LaFeCu4In (R-3m)

The starting structure is that of EuCu5In (R-3m), with the Cu on one of its sites replaced by Fe, and Eu replaced by La.

VASP relaxed the atoms and the lattice in PBE, with PBE PAW potentials (Fe_pv, Cu, In_d, La), a 520 eV cutoff, Gaussian smearing of 0.1 eV and 6×6×6 k-points along the computed cell's own vectors. The spins are collinear and spin–orbit coupling is left out, so no moment has an orbital part. An atom's moment is the part within a sphere round it, so the atoms' moments needn't add up to the cell's. In a test, such moments on V to Ni lay typically 0.2 to 0.4 μB from measured ordered moments. In a test, a search of spin orders like the one below ended with antiparallel spins for three in four known antiferromagnets, and with parallel ones for seven in eight ferromagnets.

Computing times, on virtual CPUs of a shared server
Method | k-points | Work | Runs | Total CPU time
PBE (VASP) | 6×6×6 | 1 cell of 28 atoms, relaxed | 9 | 21 h
A total includes any relaxation, mostly from another method's geometry, and further runs for band edges, spin states, other properties or references, whose cells and meshes can differ.

The PBE formation energy is against the pure elements, each relaxed by the same method, and has no fitted corrections. In a test on known compounds, such values lay typically 0.05 eV per atom from measured enthalpies, and over 0.18 in one case of ten. It doesn't show whether the crystal is stable against other compounds.

The crystal is trigonal (R-3m). Its 28-atom cell in POSCAR format:
LaFeCu4In
1.0
-5.08 0 0
2.54 -4.3994 0
0 2.933 20.7712
Fe Cu In La
4 16 4 4
Direct
0.5825 0.1651 0.7476
0.9175 0.8349 0.7524
0.0825 0.1651 0.2476
0.4175 0.8349 0.2524
0.8494 0.6987 0.5481
0.6506 0.3013 0.9519
0.2161 0.9321 0.6482
0.716 0.9321 0.6482
0.716 0.4321 0.6482
0.784 0.5679 0.8518
0.784 0.0679 0.8518
0.2839 0.0679 0.8518
0.3494 0.6987 0.0481
0.1506 0.3013 0.4519
0.7161 0.9321 0.1482
0.216 0.9321 0.1482
0.216 0.4321 0.1482
0.284 0.5679 0.3518
0.284 0.0679 0.3518
0.7839 0.0679 0.3518
0.1945 0.389 0.5835
0.3055 0.611 0.9165
0.6945 0.389 0.0835
0.8055 0.611 0.4165
0 0 0
0.25 0.5 0.75
0.5 0 0.5
0.75 0.5 0.25

Spin moments in μB, in the same order of atoms:
PBE: 2.53 2.53 −2.53 −2.53 0.00 0.00 0.02 0.02 0.02 0.02 0.02 0.02 0.00 0.00 −0.02 −0.02 −0.02 −0.02 −0.02 −0.02 0.02 0.02 −0.02 −0.02 0.00 −0.13 0.00 0.13

Net spin moment of the 28-atom cell: PBE gives 0.00 μB
Formation energy: PBE gives −0.113 eV/atom
Volume: PBE gives 16.58 Å³ per atom

In PBE the state given has antiparallel spins that cancel, and no gap or one of under 0.1 eV. Its spins started with sizes of 3 μB on Fe. The cell was doubled to hold this order. The crystal was first relaxed from a start with parallel spins, and two other patterns of signs were then tried at that geometry. The lower lay 5 meV per atom of Fe below the first state, so it was relaxed in its turn and is the one given. The first had parallel spins, with a net moment of 9.56 μB for this cell. So small a difference leaves the true order open. The relaxation kept the symmetry of the atoms and their starting spins. Any distortions of under 0.02 Å were then averaged out.